Relaxed structures: SrTe

Biaxial strain was applied to SrTe in the (001) plane. Positive strain is tensile. The atoms and the rest of the lattice relaxed, so that the only stress is the imposed one.

SrTe (Fm-3m), relaxed in WC (Quantum ESPRESSO):
{"group": "Fm-3m", "cell": {"a": 6.595}, "sites": [["Sr", "4a", 0, 0, 0], ["Te", "4b", 0, 0, 0.5]]}

SrTe (Fm-3m), -0.8% biaxial strain in the (001) plane, relaxed in PBEsol (VASP):
{"group": "I4/mmm", "cell": {"a": 4.64, "c": 6.627}, "sites": [["Sr", "2a", 0, 0, 0], ["Te", "2b", 0, 0, 0.5]]}

SrTe (Fm-3m), -0.8% biaxial strain in the (001) plane, relaxed in WC (Quantum ESPRESSO):
{"group": "I4/mmm", "cell": {"a": 4.626, "c": 6.608}, "sites": [["Sr", "2a", 0, 0, 0], ["Te", "2b", 0, 0, 0.5]]}

SrTe (Fm-3m), +0.8% biaxial strain in the (001) plane, relaxed in PBEsol (VASP):
{"group": "I4/mmm", "cell": {"a": 4.715, "c": 6.602}, "sites": [["Sr", "2a", 0, 0, 0], ["Te", "2b", 0, 0, 0.5]]}

SrTe (Fm-3m), +0.8% biaxial strain in the (001) plane, relaxed in WC (Quantum ESPRESSO):
{"group": "I4/mmm", "cell": {"a": 4.701, "c": 6.583}, "sites": [["Sr", "2a", 0, 0, 0], ["Te", "2b", 0, 0, 0.5]]}

SrTe (Fm-3m), +1.6% biaxial strain in the (001) plane, relaxed in PBEsol (VASP):
{"group": "I4/mmm", "cell": {"a": 4.752, "c": 6.589}, "sites": [["Sr", "2a", 0, 0, 0], ["Te", "2b", 0, 0, 0.5]]}

SrTe (Fm-3m), +1.6% biaxial strain in the (001) plane, relaxed in WC (Quantum ESPRESSO):
{"group": "I4/mmm", "cell": {"a": 4.738, "c": 6.57}, "sites": [["Sr", "2a", 0, 0, 0], ["Te", "2b", 0, 0, 0.5]]}

SrTe (Fm-3m), +1.6% biaxial strain in the (001) plane, other dimensions held, relaxed in PBEsol (VASP):
{"group": "I4/mmm", "cell": {"a": 4.752, "c": 6.614}, "sites": [["Sr", "2a", 0, 0, 0], ["Te", "2b", 0, 0, 0.5]]}

SrTe (Fm-3m), +1.6% biaxial strain in the (001) plane, other dimensions held, relaxed in WC (Quantum ESPRESSO):
{"group": "I4/mmm", "cell": {"a": 4.738, "c": 6.595}, "sites": [["Sr", "2a", 0, 0, 0], ["Te", "2b", 0, 0, 0.5]]}
